Relaxed structures: Mg4WTe3O16

Biaxial strain was applied to Mg4WTe3O16 in the (001) plane. Positive strain is tensile. Indices refer to the conventional cell of the ordered crystal (C2). The atoms and the rest of the lattice relaxed, so that the only stress is the imposed one.

Mg4WTe3O16 (C2), -1% biaxial strain in the (001) plane, relaxed in HSE06 (VASP):
{"group": "C2", "cell": {"a": 9.29, "b": 11.121, "c": 6.69, "beta": 131.46}, "sites": [["Mg", "2a", 0, 0.0515, 0], ["Mg", "2a", 0, 0.5477, 0], ["Mg", "4c", 0.2414, 0.7061, 0.4971], ["O", "4c", 0.0154, 0.8208, 0.3112], ["O", "4c", 0.0155, 0.3219, 0.316], ["O", "4c", 0.0542, 0.5612, 0.3468], ["O", "4c", 0.0578, 0.0632, 0.3531], ["O", "4c", 0.1971, 0.1863, 0.1518], ["O", "4c", 0.202, 0.6847, 0.1612], ["O", "4c", 0.2311, 0.9282, 0.181], ["O", "4c", 0.2376, 0.4258, 0.1875], ["Te", "2b", 0, 0.456, 0.5], ["Te", "4c", 0.2454, 0.7916, 0.9973], ["W", "2b", 0, 0.9655, 0.5]]}

Mg4WTe3O16 (C2), -1% biaxial strain in the (001) plane, relaxed in PBEsol (VASP):
{"group": "C2", "cell": {"a": 9.311, "b": 11.144, "c": 6.72, "beta": 131.39}, "sites": [["Mg", "2a", 0, 0.0504, 0], ["Mg", "2a", 0, 0.5457, 0], ["Mg", "4c", 0.2428, 0.7067, 0.4979], ["O", "4c", 0.0176, 0.3221, 0.3155], ["O", "4c", 0.0185, 0.8219, 0.314], ["O", "4c", 0.0536, 0.5637, 0.3441], ["O", "4c", 0.0583, 0.0647, 0.3525], ["O", "4c", 0.1978, 0.1842, 0.1546], ["O", "4c", 0.2021, 0.6822, 0.1629], ["O", "4c", 0.2282, 0.9282, 0.18], ["O", "4c", 0.2373, 0.4262, 0.1897], ["Te", "2b", 0, 0.4573, 0.5], ["Te", "4c", 0.2444, 0.7905, 0.9963], ["W", "2b", 0, 0.9659, 0.5]]}

Mg4WTe3O16 (C2), -1% biaxial strain in the (001) plane, relaxed in r2SCAN (VASP):
{"group": "C2", "cell": {"a": 9.272, "b": 11.119, "c": 6.703, "beta": 131.46}, "sites": [["Mg", "2b", 0, 0.2972, 0.5], ["Mg", "2b", 0, 0.8011, 0.5], ["Mg", "4c", 0.2424, 0.4558, 0.9977], ["O", "4c", 0.0173, 0.5709, 0.8125], ["O", "4c", 0.0173, 0.0717, 0.8168], ["O", "4c", 0.0538, 0.3123, 0.8453], ["O", "4c", 0.0577, 0.8145, 0.8513], ["O", "4c", 0.1977, 0.9352, 0.6536], ["O", "4c", 0.2023, 0.4335, 0.6623], ["O", "4c", 0.2292, 0.6784, 0.6799], ["O", "4c", 0.236, 0.1762, 0.6868], ["Te", "2a", 0, 0.2068, 0], ["Te", "4c", 0.245, 0.5409, 0.4969], ["W", "2a", 0, 0.7162, 0]]}

Mg4WTe3O16 (C2), -2% biaxial strain in the (001) plane, relaxed in HSE06 (VASP):
{"group": "C2", "cell": {"a": 9.196, "b": 11.008, "c": 6.684, "beta": 131.02}, "sites": [["Mg", "2a", 0, 0.0512, 0], ["Mg", "2a", 0, 0.5477, 0], ["Mg", "4c", 0.2418, 0.7058, 0.4975], ["O", "4c", 0.0157, 0.8208, 0.3104], ["O", "4c", 0.0163, 0.3214, 0.316], ["O", "4c", 0.054, 0.5618, 0.346], ["O", "4c", 0.0581, 0.0639, 0.3527], ["O", "4c", 0.1973, 0.1857, 0.1528], ["O", "4c", 0.2023, 0.684, 0.1618], ["O", "4c", 0.2305, 0.9285, 0.1812], ["O", "4c", 0.2366, 0.4262, 0.1874], ["Te", "2b", 0, 0.4559, 0.5], ["Te", "4c", 0.2454, 0.7918, 0.9973], ["W", "2b", 0, 0.9653, 0.5]]}

Mg4WTe3O16 (C2), -2% biaxial strain in the (001) plane, relaxed in PBEsol (VASP):
{"group": "C2", "cell": {"a": 9.217, "b": 11.032, "c": 6.713, "beta": 130.91}, "sites": [["Mg", "2b", 0, 0.2958, 0.5], ["Mg", "2b", 0, 0.8004, 0.5], ["Mg", "4c", 0.2431, 0.4565, 0.9981], ["O", "4c", 0.0182, 0.0717, 0.8152], ["O", "4c", 0.0187, 0.5718, 0.813], ["O", "4c", 0.0532, 0.3143, 0.8432], ["O", "4c", 0.0586, 0.8153, 0.8519], ["O", "4c", 0.1982, 0.9336, 0.6557], ["O", "4c", 0.2025, 0.4315, 0.6637], ["O", "4c", 0.2277, 0.6785, 0.6804], ["O", "4c", 0.2366, 0.1766, 0.69], ["Te", "2a", 0, 0.2071, 0], ["Te", "4c", 0.2444, 0.5407, 0.4963], ["W", "2a", 0, 0.7157, 0]]}

Mg4WTe3O16 (C2), -2% biaxial strain in the (001) plane, relaxed in r2SCAN (VASP):
{"group": "C2", "cell": {"a": 9.178, "b": 11.006, "c": 6.697, "beta": 131.0}, "sites": [["Mg", "2a", 0, 0.051, 0], ["Mg", "2a", 0, 0.5473, 0], ["Mg", "4c", 0.2426, 0.7056, 0.4979], ["O", "4c", 0.0176, 0.8208, 0.3117], ["O", "4c", 0.018, 0.3213, 0.3167], ["O", "4c", 0.0535, 0.563, 0.3444], ["O", "4c", 0.0579, 0.0651, 0.3507], ["O", "4c", 0.198, 0.1847, 0.1546], ["O", "4c", 0.2026, 0.6828, 0.1631], ["O", "4c", 0.2286, 0.9287, 0.1801], ["O", "4c", 0.2351, 0.4266, 0.1869], ["Te", "2b", 0, 0.4565, 0.5], ["Te", "4c", 0.2451, 0.7911, 0.997], ["W", "2b", 0, 0.966, 0.5]]}

Mg4WTe3O16 (C2), -3% biaxial strain in the (001) plane, relaxed in HSE06 (VASP):
{"group": "C2", "cell": {"a": 9.102, "b": 10.896, "c": 6.677, "beta": 130.56}, "sites": [["Mg", "2b", 0, 0.2978, 0.5], ["Mg", "2b", 0, 0.801, 0.5], ["Mg", "4c", 0.2421, 0.4557, 0.9978], ["O", "4c", 0.0159, 0.5707, 0.8095], ["O", "4c", 0.017, 0.071, 0.8159], ["O", "4c", 0.0537, 0.3125, 0.8451], ["O", "4c", 0.0584, 0.8145, 0.8521], ["O", "4c", 0.1976, 0.9351, 0.6537], ["O", "4c", 0.2026, 0.4334, 0.6626], ["O", "4c", 0.23, 0.6788, 0.6814], ["O", "4c", 0.2357, 0.1766, 0.6875], ["Te", "2a", 0, 0.2056, 0], ["Te", "4c", 0.2455, 0.542, 0.4974], ["W", "2a", 0, 0.7151, 0]]}

Mg4WTe3O16 (C2), -3% biaxial strain in the (001) plane, relaxed in PBEsol (VASP):
{"group": "C2", "cell": {"a": 9.123, "b": 10.919, "c": 6.707, "beta": 130.42}, "sites": [["Mg", "2a", 0, 0.0503, 0], ["Mg", "2a", 0, 0.5458, 0], ["Mg", "4c", 0.2432, 0.7064, 0.4983], ["O", "4c", 0.0188, 0.8217, 0.3118], ["O", "4c", 0.0189, 0.3213, 0.315], ["O", "4c", 0.0527, 0.565, 0.3421], ["O", "4c", 0.0589, 0.0659, 0.3513], ["O", "4c", 0.1985, 0.1831, 0.1568], ["O", "4c", 0.2029, 0.6809, 0.1646], ["O", "4c", 0.2273, 0.9288, 0.1808], ["O", "4c", 0.2358, 0.427, 0.1903], ["Te", "2b", 0, 0.4568, 0.5], ["Te", "4c", 0.2444, 0.791, 0.9964], ["W", "2b", 0, 0.9653, 0.5]]}

Mg4WTe3O16 (C2), -3% biaxial strain in the (001) plane, relaxed in r2SCAN (VASP):
{"group": "C2", "cell": {"a": 9.085, "b": 10.894, "c": 6.69, "beta": 130.52}, "sites": [["Mg", "2a", 0, 0.0509, 0], ["Mg", "2a", 0, 0.5474, 0], ["Mg", "4c", 0.2428, 0.7055, 0.4982], ["O", "4c", 0.0177, 0.8207, 0.3107], ["O", "4c", 0.0187, 0.3208, 0.3165], ["O", "4c", 0.0531, 0.5636, 0.3435], ["O", "4c", 0.0581, 0.0656, 0.35], ["O", "4c", 0.1983, 0.1842, 0.1556], ["O", "4c", 0.203, 0.6822, 0.1639], ["O", "4c", 0.2281, 0.929, 0.1804], ["O", "4c", 0.2343, 0.427, 0.1871], ["Te", "2b", 0, 0.4562, 0.5], ["Te", "4c", 0.2451, 0.7914, 0.997], ["W", "2b", 0, 0.9657, 0.5]]}

Mg4WTe3O16 (C2), -3% biaxial strain in the (001) plane, other dimensions held, relaxed in HSE06 (VASP):
{"group": "C2", "cell": {"a": 9.102, "b": 10.896, "c": 6.606, "beta": 131.01}, "sites": [["Mg", "2a", 0, 0.0499, 0], ["Mg", "2a", 0, 0.5468, 0], ["Mg", "4c", 0.2426, 0.7066, 0.4982], ["O", "4c", 0.0172, 0.8214, 0.3105], ["O", "4c", 0.0177, 0.3218, 0.3161], ["O", "4c", 0.0529, 0.5636, 0.3438], ["O", "4c", 0.0573, 0.0657, 0.3499], ["O", "4c", 0.1984, 0.1839, 0.1548], ["O", "4c", 0.2036, 0.6823, 0.1642], ["O", "4c", 0.2292, 0.9281, 0.1812], ["O", "4c", 0.2349, 0.4258, 0.1871], ["Te", "2b", 0, 0.4569, 0.5], ["Te", "4c", 0.2455, 0.7909, 0.9974], ["W", "2b", 0, 0.9665, 0.5]]}

Mg4WTe3O16 (C2), -3% biaxial strain in the (001) plane, other dimensions held, relaxed in PBEsol (VASP):
{"group": "C2", "cell": {"a": 9.123, "b": 10.919, "c": 6.638, "beta": 130.98}, "sites": [["Mg", "2b", 0, 0.2947, 0.5], ["Mg", "2b", 0, 0.799, 0.5], ["Mg", "4c", 0.2438, 0.4573, 0.9988], ["O", "4c", 0.0197, 0.0722, 0.8154], ["O", "4c", 0.0203, 0.5726, 0.8132], ["O", "4c", 0.0519, 0.3162, 0.8408], ["O", "4c", 0.0576, 0.8172, 0.8489], ["O", "4c", 0.1994, 0.9318, 0.6577], ["O", "4c", 0.2041, 0.4297, 0.6663], ["O", "4c", 0.2264, 0.6779, 0.6805], ["O", "4c", 0.2348, 0.176, 0.6893], ["Te", "2a", 0, 0.2082, 0], ["Te", "4c", 0.2444, 0.5397, 0.4964], ["W", "2a", 0, 0.717, 0]]}

Mg4WTe3O16 (C2), -3% biaxial strain in the (001) plane, other dimensions held, relaxed in r2SCAN (VASP):
{"group": "C2", "cell": {"a": 9.085, "b": 10.894, "c": 6.621, "beta": 131.03}, "sites": [["Mg", "2b", 0, 0.2964, 0.5], ["Mg", "2b", 0, 0.7998, 0.5], ["Mg", "4c", 0.2433, 0.4563, 0.9985], ["O", "4c", 0.0191, 0.5715, 0.8119], ["O", "4c", 0.0195, 0.0716, 0.817], ["O", "4c", 0.0524, 0.3146, 0.8422], ["O", "4c", 0.057, 0.8168, 0.8478], ["O", "4c", 0.1991, 0.933, 0.6566], ["O", "4c", 0.204, 0.4312, 0.6655], ["O", "4c", 0.2273, 0.6782, 0.6801], ["O", "4c", 0.2333, 0.1761, 0.6863], ["Te", "2a", 0, 0.2075, 0], ["Te", "4c", 0.2451, 0.5403, 0.497], ["W", "2a", 0, 0.7171, 0]]}
